La2AuAl7 (P-4m2)

La2AuAl7 was built from Sr2AuAl7 (P-4m2) by replacing Sr by La.

Structure relaxed by r2SCAN in our DFT code. Relaxed separately: PBEsol (our DFT code), the machine-learned potential MACE-MPA-0 and SCAN (VASP).

Computing times, on virtual CPUs of a shared AMD EPYC server
Method | k-points | One run
r2SCAN (our DFT code) | 7×7×3 | 28 s on 1 CPU
PBEsol (our DFT code) | 7×7×3 | 21 s on 1 CPU
SCAN (VASP) | 7×7×3 | not given
OFR2 (VASP) | 7×7×3 | not given
HSE06 (our DFT code) | 7×7×3 | 54 s on 4 CPUs
MACE-MPA-0 | n/a | under 1 s on 1 CPU
One run is the wall time to compute the 10-atom cell from scratch, at fixed geometry with those k-points, plus any analysis of its bands, orbitals and charges, which differs between methods.

The density of states is a broadened average over interpolated bands, and can be 20% or more from the value at the Fermi level itself.

The crystal is tetragonal (P-4m2). Its primitive cell in JSON:
{"lattice_angstrom": [[4.3551, 0.0, 0.0], [0.0, 4.3551, 0.0], [0.0, 0.0, 11.0396]], "species": ["Al", "Al", "Al", "Al", "Al", "Al", "Al", "La", "La", "Au"], "fractional": [[0.5, 0.5, 0.0], [0.5, 0.5, 0.5], [0.0, 0.0, 0.5], [0.0, 0.5, 0.6379], [0.5, 0.0, 0.3621], [0.0, 0.5, 0.8698], [0.5, 0.0, 0.1302], [0.0, 0.5, 0.2503], [0.5, 0.0, 0.7497], [0.0, 0.0, 0.0]]}

Property | Method and value
Formation energy (eV/atom) | r2SCAN gives −0.522, PBEsol gives −0.473, MACE-MPA-0 gives −0.481, SCAN gives −0.587
Volume per atom (Å³) | r2SCAN gives 20.94, PBEsol gives 20.46, MACE-MPA-0 gives 20.81, SCAN gives 20.67
Bulk modulus (GPa) | PBEsol gives 81, MACE-MPA-0 gives 83
Density of states at E_F (states/eV per atom) | r2SCAN gives 0.27, PBEsol gives 0.29, SCAN gives 0.25
Highest phonon at Γ (cm⁻¹) | PBEsol gives 396, MACE-MPA-0 gives 371

It has no band gap in r2SCAN, and the states at the Fermi level are mainly Al p and La d. It has none in HSE06 either.

At 0 K, PBEsol finds an imaginary vibration in a supercell of 180 atoms, which may only come from too few k-points.